Sc2In2Al3N7 (Cm)

The starting structure is that of ScN (Fm-3m), with 3/7 of the Sc replaced by Al and 2/7 of the Sc replaced by In in one ordered arrangement.

VASP relaxed the cell in PBEsol, with PBE PAW potentials (N, Al, Sc_sv, In_d), a 520 eV cutoff, Gaussian smearing of 0.02 eV.

Computing times, on virtual CPUs of a shared server
Method | k-points | One run
PBEsol (VASP) | 6×6×4 | 3.4 min on 2 CPUs
One run is the wall time to compute the 14-atom cell from scratch, at fixed geometry with those k-points, plus any analysis of its bands, orbitals and charges, which differs between methods.

A machine-learned potential finds that this structure, once disturbed, distorts and gains at least 11 meV per atom.

The crystal is monoclinic (Cm). Its primitive cell in extended XYZ format, in Å:
14
Lattice="-3.4726 -4.0274 0.0001 -5.3178 -0.0002 0.0001 0.9951 0.4559 -6.8414" pbc="T T T"
N -5.927 -2.716 -5.775
N 0.181 0.083 -4.815
N -2.71 -1.242 -4.004
N -5.329 -2.442 -2.973
N -7.691 -3.524 -1.997
N -1.801 -0.825 -0.949
N -4.527 -2.074 -0.003
Al -4.295 -1.968 -4.921
Al -6.976 -3.196 -3.898
Al -6.144 -2.815 -0.961
Sc -1.618 -0.741 -5.825
Sc -3.511 -1.608 -2.003
In -7.751 -3.552 -6.83
In -0.864 -0.396 -2.933

Sc has 6 N at 2.16 to 2.34 Å; Al has 6 N at 1.97 to 2.26 Å; In has 6 N at 2.21 to 2.35 Å.

Property | PBEsol
Band gap (eV) | 2.28
Formation energy (eV/atom) | −1.007
Volume per atom (Å³) | 10.47
Harmonic-mean hole mass (m_e) | 0.52

In PBEsol the gap is indirect; the valence edge is mainly N p. The machine-learned potential MACE-MPA-0 has no result, as it relaxes the parent to another structure.